Computed properties of CeAgCuP2 (P4/nmm)

CeAgCuP2 was built from CeAgCuSb2 (P4/nmm; itself made from CeCu2Sb2 by substitution) by replacing Sb by P.

How was it computed?
VASP relaxed the cell in PBEsol, with PBE PAW potentials (P, Cu, Ag, Ce), a 500 eV cutoff, Gaussian smearing of 0.1 eV. That geometry also served for SCAN (VASP). A copy was also relaxed with the machine-learned potential SevenNet-l3i5.

Computing times, on virtual CPUs of a shared server
Method | k-points | One run
PBEsol (VASP) | 7×7×3 | 2.6 min on 6 CPUs
SCAN (VASP) | 7×7×3 | 9.4 min on 6 CPUs
SevenNet-l3i5 | n/a | under 1 s on 1 CPU
One run is the wall time to compute the 10-atom cell from scratch, at fixed geometry with those k-points, plus any analysis of its bands, orbitals and charges, which differs between methods.

The density of states is a broadened average over interpolated bands, and can be 20% or more from the value at the Fermi level itself. The formation energy's elemental references include orthorhombic P. The spins were started parallel, and another order may lie lower.

Where are the atoms?
Tetragonal, P4/nmm (No. 129, origin choice 1), with a = 4.221 Å, c = 9.556 Å
Cu 2c (1/2, 0, 0.394)
Ag 2a (0, 0, 0)
P 2c (1/2, 0, 0.159), 2b (0, 0, 1/2)
Ce 2c (0, 1/2, 0.275)

What does the calculation predict?
Property | PBEsol | SevenNet-l3i5 | SCAN
Formation energy (eV/atom) | −0.622 | −0.632 | n/a
Spin moment per atom (μB) | 0.15 | n/a | 0.19
Volume per atom (Å³) | 17.02 | 18.05 | n/a
Bulk modulus (GPa) | n/a | 97 | n/a
Density of states at E_F (states/eV per atom) | 1.34 | n/a | 0.87

It has no band gap in PBEsol, and the states at the Fermi level are mainly Ce f. In GPAW, PBEsol gives a density of states at E_F of 1.45 states/eV per atom. Local-orbital PBE in the program CP2K has no result, as it didn't converge within the allowed steps.

What is known of its stability?
At 0 K, SevenNet-l3i5 finds no imaginary vibration in a supercell of 40 atoms.